Relaxed structures: PdSnS4

In PdSnS4, every Sn atom was replaced by Si, Ge or Pb. Each began in the structure of PdSnS4, and the atoms and the lattice relaxed within its symmetry.

PdSnS4 (C2/m), relaxed in optB86b-vdW (VASP):
{"group": "C2/m", "cell": {"a": 11.109, "b": 3.626, "c": 6.218, "beta": 100.94}, "sites": [["Pd", "2a", 0, 0, 0], ["S", "4i", 0.1206, 0.5, 0.8957], ["S", "4i", 0.1302, 0, 0.3568], ["Sn", "2d", 0, 0.5, 0.5]]}

PdSnS4 (C2/m), relaxed in LDA (SIESTA):
{"group": "C2/m", "cell": {"a": 10.589, "b": 3.596, "c": 6.159, "beta": 101.65}, "sites": [["Pd", "2a", 0, 0, 0], ["S", "4i", 0.1262, 0.5, 0.901], ["S", "4i", 0.1364, 0, 0.3574], ["Sn", "2d", 0, 0.5, 0.5]]}

PdSiS4 (C2/m), relaxed in rVV10 (our DFT code):
{"group": "C2/m", "cell": {"a": 11.376, "b": 3.425, "c": 5.972, "beta": 100.18}, "sites": [["Pd", "2a", 0, 0, 0], ["S", "4i", 0.1165, 0.5, 0.8574], ["S", "4i", 0.1178, 0, 0.3792], ["Si", "2d", 0, 0.5, 0.5]]}

PdSiS4 (C2/m), relaxed in optB86b-vdW (VASP):
{"group": "C2/m", "cell": {"a": 11.325, "b": 3.378, "c": 5.889, "beta": 100.05}, "sites": [["Pd", "2a", 0, 0, 0], ["S", "4i", 0.1162, 0.5, 0.8587], ["S", "4i", 0.1177, 0, 0.378], ["Si", "2d", 0, 0.5, 0.5]]}

PdSiS4 (C2/m), relaxed in r2SCAN+rVV10 (our DFT code):
{"group": "C2/m", "cell": {"a": 11.489, "b": 3.365, "c": 5.87, "beta": 99.94}, "sites": [["Pd", "2a", 0, 0, 0], ["S", "4i", 0.1138, 0.5, 0.8578], ["S", "4i", 0.1152, 0, 0.378], ["Si", "2d", 0, 0.5, 0.5]]}

PdGeS4 (C2/m), relaxed in rVV10 (our DFT code):
{"group": "C2/m", "cell": {"a": 11.185, "b": 3.539, "c": 6.093, "beta": 100.51}, "sites": [["Ge", "2d", 0, 0.5, 0.5], ["Pd", "2a", 0, 0, 0], ["S", "4i", 0.1196, 0.5, 0.8747], ["S", "4i", 0.1247, 0, 0.3699]]}

PdGeS4 (C2/m), relaxed in optB86b-vdW (VASP):
{"group": "C2/m", "cell": {"a": 11.102, "b": 3.49, "c": 6.009, "beta": 100.44}, "sites": [["Ge", "2d", 0, 0.5, 0.5], ["Pd", "2a", 0, 0, 0], ["S", "4i", 0.1195, 0.5, 0.8764], ["S", "4i", 0.1249, 0, 0.3689]]}

PdGeS4 (C2/m), relaxed in r2SCAN+rVV10 (our DFT code):
{"group": "C2/m", "cell": {"a": 11.321, "b": 3.458, "c": 5.969, "beta": 100.16}, "sites": [["Ge", "2d", 0, 0.5, 0.5], ["Pd", "2a", 0, 0, 0], ["S", "4i", 0.1164, 0.5, 0.8722], ["S", "4i", 0.1208, 0, 0.3698]]}

PdPbS4 (C2/m), relaxed in rVV10 (our DFT code):
{"group": "C2/m", "cell": {"a": 10.945, "b": 3.766, "c": 6.508, "beta": 101.92}, "sites": [["Pb", "2d", 0, 0.5, 0.5], ["Pd", "2a", 0, 0, 0], ["S", "4i", 0.1242, 0.5, 0.9092], ["S", "4i", 0.1377, 0, 0.3465]]}

PdPbS4 (C2/m), relaxed in optB86b-vdW (VASP):
{"group": "C2/m", "cell": {"a": 10.813, "b": 3.709, "c": 6.407, "beta": 101.86}, "sites": [["Pb", "2d", 0, 0.5, 0.5], ["Pd", "2a", 0, 0, 0], ["S", "4i", 0.1241, 0.5, 0.9104], ["S", "4i", 0.1386, 0, 0.3456]]}

PdPbS4 (C2/m), relaxed in r2SCAN+rVV10 (our DFT code):
{"group": "C2/m", "cell": {"a": 10.996, "b": 3.684, "c": 6.368, "beta": 101.6}, "sites": [["Pb", "2d", 0, 0.5, 0.5], ["Pd", "2a", 0, 0, 0], ["S", "4i", 0.1213, 0.5, 0.9067], ["S", "4i", 0.1341, 0, 0.347]]}

PdPbS4 (C2/m), relaxed in LDA (SIESTA):
{"group": "C2/m", "cell": {"a": 10.385, "b": 3.672, "c": 6.347, "beta": 102.54}, "sites": [["Pb", "2d", 0, 0.5, 0.5], ["Pd", "2a", 0, 0, 0], ["S", "4i", 0.129, 0.5, 0.9157], ["S", "4i", 0.1443, 0, 0.3458]]}

PdPbS4 (C2/m), held on the lattice of PdSnS4, relaxed in r2SCAN+D3(BJ) (our DFT code):
{"group": "C2/m", "cell": {"a": 11.25, "b": 3.603, "c": 6.184, "beta": 100.69}, "sites": [["Pb", "2d", 0, 0.5, 0.5], ["Pd", "2a", 0, 0, 0], ["S", "4i", 0.1214, 0.5, 0.9048], ["S", "4i", 0.1344, 0, 0.348]]}

PdPbS4 (C2/m), held on the lattice of PdSnS4, relaxed in rVV10 (our DFT code):
{"group": "C2/m", "cell": {"a": 11.191, "b": 3.681, "c": 6.316, "beta": 101.05}, "sites": [["Pb", "2d", 0, 0.5, 0.5], ["Pd", "2a", 0, 0, 0], ["S", "4i", 0.1245, 0.5, 0.9073], ["S", "4i", 0.1384, 0, 0.348]]}

PdPbS4 (C2/m), held on the lattice of PdSnS4, relaxed in optB86b-vdW (VASP):
{"group": "C2/m", "cell": {"a": 11.108, "b": 3.626, "c": 6.218, "beta": 100.95}, "sites": [["Pb", "2d", 0, 0.5, 0.5], ["Pd", "2a", 0, 0, 0], ["S", "4i", 0.1242, 0.5, 0.909], ["S", "4i", 0.1388, 0, 0.347]]}

PdPbS4 (C2/m), held on the lattice of PdSnS4, relaxed in r2SCAN+rVV10 (our DFT code):
{"group": "C2/m", "cell": {"a": 11.287, "b": 3.605, "c": 6.189, "beta": 100.64}, "sites": [["Pb", "2d", 0, 0.5, 0.5], ["Pd", "2a", 0, 0, 0], ["S", "4i", 0.1212, 0.5, 0.9047], ["S", "4i", 0.1342, 0, 0.3478]]}
